Relaxed structures: In3GaAl3P7

One point defect at a time was put into In3GaAl3P7: P vacancy (site 1 of 7); In vacancy (site 1 of 3); In vacancy (site 3 of 3). The perfect cell has 42 atoms. Its lattice was held, and the atoms relaxed.

In3GaAl3P7 (Cm), relaxed in r2SCAN (our DFT code):
{"group": "Cm", "cell": {"a": 6.923, "b": 3.997, "c": 23.037, "beta": 95.74}, "sites": [["Al", "2a", 0.1449, 0, 0.4346], ["Al", "2a", 0.2155, 0.5, 0.1463], ["Al", "2a", 0.3568, 0.5, 0.5704], ["Ga", "2a", 0.0687, 0.5, 0.706], ["In", "2a", 0.001, 0, 0.0031], ["In", "2a", 0.2833, 0, 0.8503], ["In", "2a", 0.4304, 0, 0.2912], ["P", "2a", 0.0383, 0, 0.1148], ["P", "2a", 0.1028, 0.5, 0.8087], ["P", "2a", 0.1794, 0, 0.5382], ["P", "2a", 0.2497, 0.5, 0.2491], ["P", "2a", 0.3204, 0, 0.961], ["P", "2a", 0.3912, 0.5, 0.6737], ["P", "2a", 0.4676, 0, 0.4027]]}

In3GaAl3P7 (Cm), relaxed in PBEsol (our DFT code):
{"group": "Cm", "cell": {"a": 6.905, "b": 3.987, "c": 22.947, "beta": 95.75}, "sites": [["Al", "2a", 0.1432, 0, 0.4297], ["Al", "2a", 0.2846, 0, 0.8539], ["Al", "2a", 0.3552, 0.5, 0.5656], ["Ga", "2a", 0.4313, 0, 0.294], ["In", "2a", 0.0696, 0.5, 0.7089], ["In", "2a", 0.2166, 0.5, 0.1496], ["In", "2a", 0.499, 0.5, 0.997], ["P", "2a", 0.0324, 0.5, 0.5974], ["P", "2a", 0.1087, 0, 0.326], ["P", "2a", 0.1796, 0.5, 0.0389], ["P", "2a", 0.2503, 0, 0.7508], ["P", "2a", 0.3206, 0.5, 0.4617], ["P", "2a", 0.3971, 0, 0.1911], ["P", "2a", 0.4618, 0.5, 0.8854]]}

In3GaAl3P7 (Cm), relaxed in r2SCAN+D3(BJ) (our DFT code):
{"group": "Cm", "cell": {"a": 6.894, "b": 3.98, "c": 22.933, "beta": 95.74}, "sites": [["Al", "2a", 0.1432, 0, 0.4297], ["Al", "2a", 0.2846, 0, 0.8537], ["Al", "2a", 0.3551, 0.5, 0.5654], ["Ga", "2a", 0.4314, 0, 0.2941], ["In", "2a", 0.0696, 0.5, 0.7087], ["In", "2a", 0.2167, 0.5, 0.1497], ["In", "2a", 0.4989, 0.5, 0.9968], ["P", "2a", 0.0324, 0.5, 0.5972], ["P", "2a", 0.1088, 0, 0.3263], ["P", "2a", 0.1796, 0.5, 0.039], ["P", "2a", 0.2503, 0, 0.7509], ["P", "2a", 0.3206, 0.5, 0.4617], ["P", "2a", 0.3972, 0, 0.1915], ["P", "2a", 0.4617, 0.5, 0.8852]]}

In3GaAl3P7 (Cm), relaxed in LDA (CP2K):
{"group": "Cm", "cell": {"a": 6.858, "b": 3.96, "c": 22.788, "beta": 95.76}, "sites": [["Al", "2a", 0.1447, 0, 0.4343], ["Al", "2a", 0.2153, 0.5, 0.1461], ["Al", "2a", 0.3568, 0.5, 0.5703], ["Ga", "2a", 0.0688, 0.5, 0.706], ["In", "2a", 0.0011, 0, 0.0032], ["In", "2a", 0.2835, 0, 0.8504], ["In", "2a", 0.4303, 0, 0.2912], ["P", "2a", 0.0382, 0, 0.1148], ["P", "2a", 0.1029, 0.5, 0.8088], ["P", "2a", 0.1794, 0, 0.5382], ["P", "2a", 0.2496, 0.5, 0.2491], ["P", "2a", 0.3204, 0, 0.9611], ["P", "2a", 0.3914, 0.5, 0.6738], ["P", "2a", 0.4675, 0, 0.4027]]}

A neutral P vacancy (site 1 of 7) in In3GaAl3P7 (Cm), 42-atom cell, spin-polarized, relaxed in r2SCAN (our DFT code):
41
Lattice="0 -6.9232 0.0004 5.9957 3.4616 0.0004 -1.9962 1.1525 22.9211" pbc="T T T"
In 0.002 -0.001 0.065
In 3.999 -0.001 0.066
P 2.001 -5.589 0.753
P 0.161 -2.401 0.751
P 3.842 -2.4 0.753
In 0.051 -2.337 3.315
In 3.948 -2.337 3.316
In 2 1.211 3.316
P -0.032 -4.635 4.308
P 1.999 -1.116 4.308
P 4.031 2.288 4.308
Ga -0.007 -4.621 6.675
Ga 2 -1.145 6.675
Ga 4.006 2.302 6.675
P 1.999 -3.462 7.436
P 0.001 -0.001 7.458
P 3.999 0 7.458
Al 1.999 -3.462 9.827
Al 0.001 -0.002 9.84
Al 3.999 0 9.841
P 0.003 -2.309 10.615
P 3.996 -2.309 10.607
P 2 1.155 10.607
Al 0.002 -2.309 13.009
Al 3.997 -2.309 12.998
Al 2 1.155 12.997
P 0 -4.622 13.766
P 2.004 -1.151 13.766
P 3.994 2.31 13.767
In 0.002 -4.637 16.345
In 2.018 -1.145 16.345
In 3.978 2.319 16.346
P 1.967 -3.444 17.356
P 0.001 -0.037 17.351
P 4.029 0.018 17.351
Al 2.063 -3.499 19.717
Al 3.928 -0.04 19.71
Al 0 0.08 19.709
P 3.998 -2.308 20.407
P 1.999 1.153 20.407
In 0.008 -2.312 22.094

A neutral P vacancy (site 1 of 7) in In3GaAl3P7 (Cm), 42-atom cell, spin-polarized, relaxed in PBEsol (our DFT code):
41
Lattice="0 -6.905 0.0002 5.9799 3.4525 0.0002 -1.992 1.1501 22.8315" pbc="T T T"
In 0.001 -0.001 0.063
In 3.988 0 0.063
P 1.994 -5.554 0.733
P 0.175 -2.403 0.733
P 3.814 -2.402 0.733
In 0.055 -2.333 3.289
In 3.931 -2.333 3.288
In 1.993 1.215 3.288
P -0.038 -4.625 4.276
P 1.993 -1.107 4.276
P 4.023 2.28 4.276
Ga -0.009 -4.609 6.642
Ga 1.994 -1.14 6.642
Ga 3.996 2.296 6.642
P 1.993 -3.453 7.393
P 0 -0.001 7.42
P 3.988 0 7.42
Al 1.993 -3.452 9.787
Al 0.001 -0.002 9.803
Al 3.988 0 9.803
P 0.003 -2.303 10.576
P 3.985 -2.303 10.565
P 1.994 1.153 10.565
Al 0.002 -2.303 12.971
Al 3.986 -2.303 12.956
Al 1.994 1.152 12.956
P 0 -4.611 13.725
P 2 -1.147 13.725
P 3.983 2.304 13.725
In 0.001 -4.626 16.294
In 2.013 -1.141 16.294
In 3.969 2.312 16.294
P 1.962 -3.434 17.298
P 0.001 -0.039 17.297
P 4.021 0.019 17.297
Al 2.027 -3.472 19.662
Al 0 0.04 19.659
Al 3.951 -0.02 19.659
P 3.987 -2.301 20.333
P 1.993 1.15 20.332
In 0.003 -2.303 21.963

A neutral P vacancy (site 1 of 7) in In3GaAl3P7 (Cm), 42-atom cell, spin-polarized, relaxed in r2SCAN+D3(BJ) (our DFT code):
41
Lattice="-0.0001 -6.894 0.0002 5.9703 3.4471 0.0002 -1.9889 1.1483 22.8173" pbc="T T T"
In 0.004 -0.003 0.067
In 3.985 -0.002 0.067
P 1.994 -5.554 0.74
P 0.173 -2.398 0.738
P 3.817 -2.397 0.74
In 0.054 -2.329 3.292
In 3.928 -2.329 3.294
In 1.991 1.21 3.293
P -0.035 -4.617 4.285
P 1.991 -1.108 4.285
P 4.017 2.277 4.285
Ga -0.008 -4.602 6.643
Ga 1.991 -1.139 6.643
Ga 3.99 2.293 6.644
P 1.99 -3.447 7.398
P 0.001 -0.001 7.422
P 3.981 0 7.422
Al 1.989 -3.447 9.782
Al 0 -0.001 9.797
Al 3.982 0 9.797
P 0.002 -2.299 10.568
P 3.979 -2.299 10.559
P 1.991 1.151 10.559
Al 3.979 -2.299 12.941
Al 1.99 1.151 12.941
Al 0.001 -2.299 12.955
P -0.001 -4.603 13.707
P 1.996 -1.145 13.707
P 3.975 2.301 13.708
In 0.001 -4.618 16.275
In 2.01 -1.139 16.275
In 3.957 2.311 16.276
P 1.955 -3.427 17.288
P -0.001 -0.039 17.28
P 4.014 0.02 17.28
Al 2.035 -3.473 19.645
Al 3.924 -0.029 19.631
Al -0.003 0.063 19.631
P 3.98 -2.295 20.316
P 1.988 1.148 20.316
In 0.01 -2.304 21.956

A neutral In vacancy (site 1 of 3) in In3GaAl3P7 (Cm), 42-atom cell, spin-polarized, relaxed in r2SCAN (our DFT code):
41
Lattice="0 -6.9232 0.0004 5.9957 3.4616 0.0004 -1.9962 1.1525 22.9211" pbc="T T T"
In -0.001 0.001 0.066
In 3.996 0.001 0.067
P 1.996 -5.436 0.795
P 0.286 -2.473 0.798
P 3.707 -2.473 0.795
In 0.02 -2.319 3.314
In 3.981 -2.318 3.311
In 2 1.173 3.31
P -0.01 -4.624 4.347
P 2.001 -1.141 4.347
P 4.01 2.301 4.345
Ga -0.007 -4.62 6.703
Ga 2 -1.146 6.703
Ga 4.005 2.303 6.701
P 1.999 -3.462 7.451
P 0 -0.001 7.467
P 3.998 0 7.467
Al 2 -3.462 9.834
Al 0.001 -0.001 9.844
Al 3.998 0 9.844
P 0.002 -2.309 10.59
P 3.997 -2.309 10.59
P 2 1.155 10.589
Al 0.002 -2.309 12.975
Al 3.997 -2.309 12.975
Al 2 1.154 12.975
P 0.001 -4.617 13.716
P 2 -1.154 13.716
P 3.999 2.307 13.715
In 0.001 -4.615 16.284
In 1.999 -1.155 16.284
In 4 2.306 16.283
P 1.999 -3.462 17.261
P 0.002 -0.002 17.261
P 4 0 17.262
Al 2.037 -3.484 19.641
Al 0.002 0.04 19.641
Al 3.963 -0.022 19.642
P 0.003 -2.309 20.184
P 3.999 -2.309 20.383
P 2.001 1.153 20.383

A neutral In vacancy (site 1 of 3) in In3GaAl3P7 (Cm), 42-atom cell, spin-polarized, relaxed in PBEsol (our DFT code) (doubtful):
41
Lattice="0 -6.905 0.0002 5.9799 3.4525 0.0002 -1.992 1.1501 22.8315" pbc="T T T"
In 0.002 0.001 0.042
In 3.986 -0.002 0.042
P 1.997 -5.352 0.746
P 0.343 -2.5 0.747
P 3.64 -2.506 0.746
In 0.021 -2.314 3.262
In 3.965 -2.315 3.259
In 1.994 1.176 3.259
P -0.014 -4.612 4.286
P 1.994 -1.135 4.286
P 4 2.294 4.288
Ga -0.009 -4.609 6.645
Ga 1.994 -1.141 6.645
Ga 3.996 2.296 6.647
P 1.993 -3.452 7.39
P 0 0 7.412
P 3.987 0 7.412
Al 1.994 -3.453 9.779
Al 0.001 0 9.793
Al 3.987 -0.001 9.794
P 0.002 -2.303 10.542
P 3.985 -2.303 10.541
P 1.994 1.153 10.54
Al 0.002 -2.303 12.935
Al 3.986 -2.303 12.933
Al 1.994 1.152 12.933
P 0 -4.605 13.677
P 1.995 -1.15 13.677
P 3.986 2.302 13.677
In 0.001 -4.602 16.246
In 1.993 -1.152 16.246
In 3.989 2.3 16.247
P 1.99 -3.451 17.226
P 0.001 -0.005 17.225
P 3.991 0.001 17.226
Al 1.967 -3.437 19.625
Al 0.002 -0.033 19.623
Al 4.016 0.015 19.623
P 3.988 -2.302 20.29
P 1.995 1.149 20.29
P 0.001 -2.302 20.367

A neutral In vacancy (site 1 of 3) in In3GaAl3P7 (Cm), 42-atom cell, spin-polarized, relaxed in r2SCAN+D3(BJ) (our DFT code):
41
Lattice="-0.0001 -6.894 0.0002 5.9703 3.4471 0.0002 -1.9889 1.1483 22.8173" pbc="T T T"
In 0 0.001 0.064
In 3.98 -0.001 0.064
P 1.991 -5.39 0.782
P 0.305 -2.474 0.781
P 3.673 -2.477 0.782
In 0.02 -2.31 3.287
In 3.96 -2.31 3.287
In 1.991 1.173 3.287
P -0.014 -4.604 4.323
P 1.99 -1.133 4.323
P 3.994 2.29 4.324
Ga -0.008 -4.601 6.67
Ga 1.991 -1.14 6.67
Ga 3.989 2.293 6.671
P 1.99 -3.447 7.412
P 0.001 0 7.432
P 3.981 0 7.432
Al 1.991 -3.447 9.787
Al 0.001 0 9.799
Al 3.981 0 9.799
P 0.002 -2.299 10.54
P 3.979 -2.299 10.54
P 1.991 1.15 10.54
Al 0.002 -2.299 12.918
Al 3.98 -2.299 12.917
Al 1.991 1.15 12.917
P 0 -4.597 13.653
P 1.991 -1.148 13.653
P 3.981 2.298 13.654
In 0.001 -4.596 16.212
In 1.99 -1.15 16.212
In 3.982 2.297 16.212
P 1.989 -3.446 17.19
P 0.001 -0.003 17.19
P 3.983 0.001 17.19
Al 2.022 -3.466 19.561
Al 0.001 0.036 19.561
Al 3.95 -0.019 19.561
P 0.001 -2.298 20.124
P 3.981 -2.298 20.291
P 1.991 1.148 20.291

A neutral In vacancy (site 3 of 3) in In3GaAl3P7 (Cm), 42-atom cell, relaxed in r2SCAN (our DFT code):
41
Lattice="0 -6.9232 0.0004 5.9957 3.4616 0.0004 -1.9962 1.1525 22.9211" pbc="T T T"
In 1.907 -3.409 0.003
In 4.088 0.054 0.002
In 5.994 3.356 0.002
P 3.997 -2.307 0.928
P 1.997 1.154 0.928
P -0.001 -2.307 1.213
In 3.999 -2.309 3.503
In 2.001 1.153 3.503
P 0.001 -4.304 4.296
P 1.729 -1.311 4.296
P 4.271 2.15 4.296
Ga 0.002 -4.586 6.64
Ga 1.974 -1.17 6.64
Ga 4.025 2.292 6.64
P 2.013 -3.47 7.423
P 0.001 0.015 7.422
P 3.985 -0.009 7.423
Al 2.008 -3.467 9.8
Al 0.002 0.008 9.8
Al 3.991 -0.005 9.8
P 0.001 -2.308 10.539
P 3.999 -2.309 10.559
P 2 1.153 10.559
Al 0.001 -2.308 12.932
Al 3.999 -2.309 12.943
Al 2 1.153 12.943
P 0.001 -4.614 13.682
P 1.998 -1.156 13.682
P 4 2.306 13.685
In 0.001 -4.615 16.252
In 1.998 -1.155 16.252
In 3.999 2.307 16.258
P 1.998 -3.461 17.23
P 0.003 0.001 17.23
P 3.997 -0.003 17.231
Al 2 -3.463 19.606
Al 0.001 -0.001 19.606
Al 3.998 0 19.606
P -0.002 -2.306 20.335
P 3.998 -2.312 20.335
P 2.003 1.155 20.335

A neutral In vacancy (site 3 of 3) in In3GaAl3P7 (Cm), 42-atom cell, relaxed in PBEsol (our DFT code):
41
Lattice="0 -6.905 0.0002 5.9799 3.4525 0.0002 -1.992 1.1501 22.8315" pbc="T T T"
In 1.886 -3.39 0.043
In 0 -0.126 0.043
In 4.096 0.063 0.044
P 3.987 -2.301 0.937
P 1.993 1.15 0.937
P 0.001 -2.302 1.327
In 3.986 -2.303 3.504
In 1.994 1.153 3.504
P -0.001 -4.226 4.225
P 1.666 -1.338 4.225
P 4.317 2.111 4.225
Ga 0 -4.565 6.573
Ga 1.96 -1.17 6.573
Ga 4.02 2.283 6.573
P 2.012 -3.463 7.354
P 0 0.023 7.354
P 3.967 -0.011 7.355
Al 2.004 -3.459 9.735
Al 0.001 0.011 9.736
Al 3.978 -0.006 9.736
P 0.001 -2.302 10.475
P 3.988 -2.303 10.502
P 1.995 1.151 10.502
Al 0 -2.302 12.873
Al 3.988 -2.303 12.888
Al 1.995 1.151 12.888
P 0.001 -4.602 13.63
P 1.992 -1.153 13.63
P 3.99 2.3 13.637
In 0.001 -4.602 16.193
In 1.992 -1.152 16.193
In 3.989 2.3 16.204
P 1.991 -3.451 17.176
P 0.004 0.003 17.176
P 3.986 -0.005 17.176
Al 1.994 -3.453 19.556
Al 0.001 0 19.556
Al 3.987 -0.001 19.556
P -0.007 -2.298 20.289
P 3.987 -2.311 20.29
P 2.001 1.155 20.29

A neutral In vacancy (site 3 of 3) in In3GaAl3P7 (Cm), 42-atom cell, relaxed in r2SCAN+D3(BJ) (our DFT code):
41
Lattice="-0.0001 -6.894 0.0002 5.9703 3.4471 0.0002 -1.9889 1.1483 22.8173" pbc="T T T"
In 1.895 -3.392 0.011
In 0 -0.114 0.011
In 4.079 0.057 0.011
P 3.981 -2.297 0.927
P 1.99 1.148 0.927
P 0.001 -2.299 1.244
In 3.982 -2.299 3.491
In 1.992 1.148 3.491
P 0.002 -4.263 4.265
P 1.703 -1.317 4.265
P 4.271 2.13 4.264
Ga 0 -4.563 6.602
Ga 1.961 -1.166 6.602
Ga 4.009 2.282 6.602
P 2.006 -3.456 7.38
P 0 0.018 7.38
P 3.964 -0.009 7.38
Al 1.999 -3.452 9.75
Al 0 0.01 9.75
Al 3.972 -0.005 9.75
P 0 -2.298 10.484
P 3.98 -2.298 10.507
P 1.99 1.149 10.506
Al 0 -2.298 12.87
Al 3.981 -2.299 12.883
Al 1.991 1.149 12.882
P 0 -4.594 13.617
P 1.988 -1.15 13.617
P 3.982 2.297 13.621
In 0 -4.595 16.177
In 1.989 -1.15 16.177
In 3.982 2.297 16.184
P 1.989 -3.446 17.157
P 0.003 0.002 17.157
P 3.98 -0.003 17.157
Al 1.992 -3.448 19.524
Al 0.001 0 19.524
Al 3.981 -0.001 19.524
P -0.003 -2.296 20.249
P 3.981 -2.304 20.25
P 1.996 1.151 20.25

A neutral In vacancy (site 3 of 3) in In3GaAl3P7 (Cm), 42-atom cell, relaxed in LDA (CP2K):
41
Lattice="-0.0001 -6.8585 -0.0001 5.9396 3.4293 -0.0001 -1.9803 1.1433 22.6729" pbc="T T T"
In 1.872 -3.367 0.043
In 0 -0.125 0.043
In 4.068 0.063 0.043
P 3.96 -2.286 0.93
P 1.98 1.143 0.931
P 0 -2.286 1.32
In 3.959 -2.286 3.48
In 1.98 1.143 3.48
P 0 -4.195 4.192
P 1.653 -1.331 4.192
P 4.285 2.098 4.193
Ga -0.001 -4.535 6.525
Ga 1.947 -1.161 6.525
Ga 3.99 2.268 6.526
P 1.997 -3.439 7.304
P -0.001 0.022 7.304
P 3.94 -0.01 7.304
Al 1.989 -3.434 9.667
Al 0 0.011 9.667
Al 3.95 -0.005 9.667
P -0.001 -2.286 10.404
P 3.959 -2.286 10.429
P 1.98 1.144 10.429
Al -0.001 -2.286 12.784
Al 3.96 -2.287 12.799
Al 1.981 1.144 12.799
P 0 -4.57 13.532
P 1.978 -1.144 13.532
P 3.962 2.285 13.539
In 0 -4.57 16.079
In 1.978 -1.144 16.079
In 3.961 2.285 16.091
P 1.977 -3.427 17.061
P 0.004 0.003 17.061
P 3.959 -0.005 17.061
Al 1.98 -3.429 19.422
Al 0.002 0.001 19.423
Al 3.96 -0.002 19.423
P -0.008 -2.282 20.146
P 3.96 -2.296 20.147
P 1.988 1.148 20.147
